Nb6Co16Ge7 (Fm-3m)

The starting structure is Materials Project mp-580140.

VASP relaxed the atoms and the lattice in PBE, with PBE PAW potentials (Co, Ge_d, Nb_pv), a 520 eV cutoff, Gaussian smearing of 0.1 eV and 4×4×4 k-points along the computed cell's own vectors. The spins are collinear and spin–orbit coupling is left out, so no moment has an orbital part. An atom's moment is the part within a sphere round it, so the atoms' moments needn't add up to the cell's.

Computing times, on virtual CPUs of a shared server
Method | k-points | Work | Runs | Total CPU time
PBE (VASP) | 4×4×4 | 1 cell of 29 atoms, relaxed | 2 | 2.3 h
A total includes any relaxation, mostly from another method's geometry, and further runs for band edges, spin states, other properties or references, whose cells and meshes can differ.

The PBE formation energy is against the pure elements, each relaxed by the same method, and has no fitted corrections. In a test on known compounds, such values lay typically 0.05 eV per atom from measured enthalpies, and over 0.18 in one case of ten. It doesn't show whether the crystal is stable against other compounds.

Property | Method and value
Net spin moment of the 29-atom cell | PBE gives 0.71 μB
Formation energy | PBE gives −0.296 eV/atom
Volume | PBE gives 12.72 Å³ per atom

In PBE the state given has no atom with a moment of 0.1 μB or more, and no gap or one of under 0.1 eV. Its spins started with sizes of 2.5 μB on Co. The crystal was relaxed from a start with parallel spins. No antiparallel start was tried, and one might keep its moments. The relaxation kept the symmetry of the atoms and their starting spins. Any distortions of under 0.02 Å were then averaged out.

The crystal is cubic (Fm-3m). Its 29-atom cell in extended XYZ format, in Å:
29
Lattice="0 5.6918 5.6918 5.6918 0 5.6918 5.6918 5.6918 0" pbc="T T T"
Co 4.335 4.335 1.357
Co 3.805 7.578 3.805
Co 10.026 7.049 7.049
Co 3.805 7.578 7.578
Co 7.578 3.805 3.805
Co 7.578 7.578 3.805
Co 3.805 3.805 7.578
Co 1.357 4.335 4.335
Co 7.578 7.578 7.578
Co 7.049 7.049 10.026
Co 1.357 1.357 1.357
Co 7.049 10.026 7.049
Co 10.026 10.026 10.026
Co 3.805 3.805 3.805
Co 4.335 1.357 4.335
Co 7.578 3.805 7.578
Ge 2.846 0 2.846
Ge 2.846 2.846 0
Ge 0 0 0
Ge 2.846 2.846 5.692
Ge 2.846 5.692 2.846
Ge 0 2.846 2.846
Ge 5.692 2.846 2.846
Nb 3.388 5.692 5.692
Nb 5.692 5.692 3.388
Nb 7.995 5.692 5.692
Nb 5.692 5.692 7.995
Nb 5.692 3.388 5.692
Nb 5.692 7.995 5.692

Spin moments in μB, in the same order of atoms:
PBE: 0.04 0.05 0.04 0.05 0.05 0.05 0.05 0.04 0.05 0.04 0.04 0.04 0.04 0.05 0.04 0.05 0.00 0.00 0.00 0.00 0.00 0.00 0.00 0.00 0.00 0.00 0.00 0.00 0.00